Relaxed structures: Ta2C

The outermost plane of Ta on both faces of a (10-10) film of Ta2C was replaced by V, Nb or W. The film has 9 atoms in its cell. They relaxed, at the in-plane lattice that an earlier step gave it.

A (10-10) film of Ta2C, about 8 Å thick, relaxed in PBEsol (GPAW):
9
Lattice="3.0974 0 0 0 4.9251 0 0 0 20.1543" pbc="T T F"
Ta 0 1.344 6.727
C 1.549 0.065 7.309
Ta 0 3.767 8.205
Ta 1.549 1.285 9.243
C 0 0 10.077
Ta 1.549 3.64 10.912
Ta 0 1.158 11.949
C 1.549 4.86 12.845
Ta 0 3.581 13.427

A (10-10) film of Ta2C, about 8 Å thick, with V for the outermost Ta, spin-polarized, relaxed in PBEsol (GPAW):
9
Lattice="3.0974 0 0 0 4.9251 0 0 0 19.7011" pbc="T T F"
V 0 1.274 6.687
C 1.549 0.076 7.099
Ta 0 3.767 8.015
Ta 1.549 1.292 9.007
C 0 0 9.851
Ta 1.549 3.633 10.694
Ta 0 1.158 11.686
C 1.549 4.849 12.602
V 0 3.652 13.014

A (10-10) film of Ta2C, about 8 Å thick, with Nb for the outermost Ta, relaxed in PBEsol (GPAW):
9
Lattice="3.0974 0 0 0 4.9251 0 0 0 19.7011" pbc="T T F"
Nb 0 1.325 6.505
C 1.549 0.05 7.085
Ta 0 3.766 7.991
Ta 1.549 1.288 9.01
C 0 0 9.851
Ta 1.549 3.637 10.691
Ta 0 1.159 11.71
C 1.549 4.875 12.617
Nb 0 3.6 13.196

A (10-10) film of Ta2C, about 8 Å thick, with W for the outermost Ta, relaxed in PBEsol (GPAW):
9
Lattice="3.0974 0 0 0 4.9251 0 0 0 19.7011" pbc="T T F"
W 0 1.37 6.658
C 1.549 0.114 7.075
Ta 0 3.76 7.961
Ta 1.549 1.292 9.049
C 0 0 9.851
Ta 1.549 3.633 10.652
Ta 0 1.165 11.74
C 1.549 4.811 12.626
W 0 3.555 13.043
